Crystal record: Hg6S3Te2Se (P31m)

Hg6S3Te2Se was modelled from Cd2SSe (P3m1; itself made from CdSe by substitution) by replacing 66.7% of the Se by Te in an ordered pattern, then replacing Cd by Hg.

How was it computed?
We optimised the atoms and lattice with plane-wave PBE in our DFT code, keeping the symmetry. For comparison we relaxed it with the machine-learned potential PET-OMAD-S.

Computing times, on virtual CPUs of a shared Intel Xeon (Granite Rapids) server
Method | k-points | One run
PBE (our DFT code) | 4×4×4 | 2.1 min on 1 CPU
revTPSS (VASP) | 4×4×4 | not given
HSEsol (VASP) | 2×2×2 | not given
PET-OMAD-S | n/a | under 1 s on 1 CPU
One run is the wall time to compute the 12-atom cell from scratch, at fixed geometry with those k-points, plus any analysis of its bands, orbitals and charges, which differs between methods.

The formation energy's elemental references include the S8 molecule.

Where are the atoms?
The crystal is trigonal (P31m). Its primitive cell in extended XYZ format, in Å:
12
Lattice="6.6315 3.8287 0 0 -7.6573 0 0 0 -7.26" pbc="T T T"
S 2.21 -6.35 -4.523
S 4.394 -2.568 -4.523
S 0.027 -2.568 -4.523
Te 0 0 -0.932
Te 4.421 0 -0.932
Se 2.21 -3.829 -0.946
Hg 0 0 -3.787
Hg 2.21 -3.829 -3.69
Hg 4.421 0 -3.787
Hg 2.21 -6.272 -7.108
Hg 4.327 -2.607 -7.108
Hg 0.094 -2.607 -7.108

What does the calculation predict?
Property | PBE | PET-OMAD-S
Formation energy (eV/atom) | −0.135 | −0.144
Volume per atom (Å³) | 30.72 | 28.88
Bulk modulus (GPa) | 41 | 48
Highest TO phonon at Γ (cm⁻¹) | 228 | 245

It has no band gap in PBE. The force field Stillinger-Weber disagrees on the highest TO phonon at Γ, giving 332 cm⁻¹. Local-orbital revPBE+D3 in the program SIESTA disagrees on the formation energy, giving −0.282 eV/atom.

What is known of its stability?
At 0 K, PBE finds no imaginary vibration at the zone centre.